Monoclinic Al3PtCu4 from first principles

Al3PtCu4 was modelled from Co3PtCu4 (P2/m; itself made from Cu by substitution) by replacing Co by Al.

Method
r2SCAN: meta-GGA DFT (VASP), gave the structure
MACE-MPA-0: machine-learned potential, relaxed for itself

Computing times, on virtual CPUs of a shared Intel Xeon server
Method | k-points | One run
r2SCAN (VASP) | 8×15×6 | 2.4 min on 12 CPUs
MACE-MPA-0 | n/a | under 1 s on 1 CPU
One run is the wall time to compute the 8-atom cell from scratch, at fixed geometry with those k-points, plus any analysis of its bands, orbitals and charges, which differs between methods.

The density of states is a broadened average over interpolated bands, and can be 20% or more from the value at the Fermi level itself.

Structure
The crystal is monoclinic (P2/m). Its primitive cell in POSCAR format:
Al3PtCu4
1.0
5.3824 0 0.1463
0 2.9397 0
0.1455 0 6.6154
Al Cu Pt
3 4 1
Direct
0.7701 0.5 0.2703
0.2299 0.5 0.7297
0.5 0 0
0 0 0.5
0.5 0 0.5
0.7293 0.5 0.7355
0.2707 0.5 0.2645
0 0 0

Properties
Property | Method and value
Formation energy (eV/atom) | r2SCAN gives −0.339, MACE-MPA-0 gives −0.323
Volume per atom (Å³) | r2SCAN gives 13.08, MACE-MPA-0 gives 13.45
Bulk modulus (GPa) | MACE-MPA-0 gives 135
Density of states at E_F (states/eV per atom) | r2SCAN gives 0.27

It has no band gap in r2SCAN.

Stability
At 0 K, MACE-MPA-0 finds no imaginary vibration in a supercell of 64 atoms.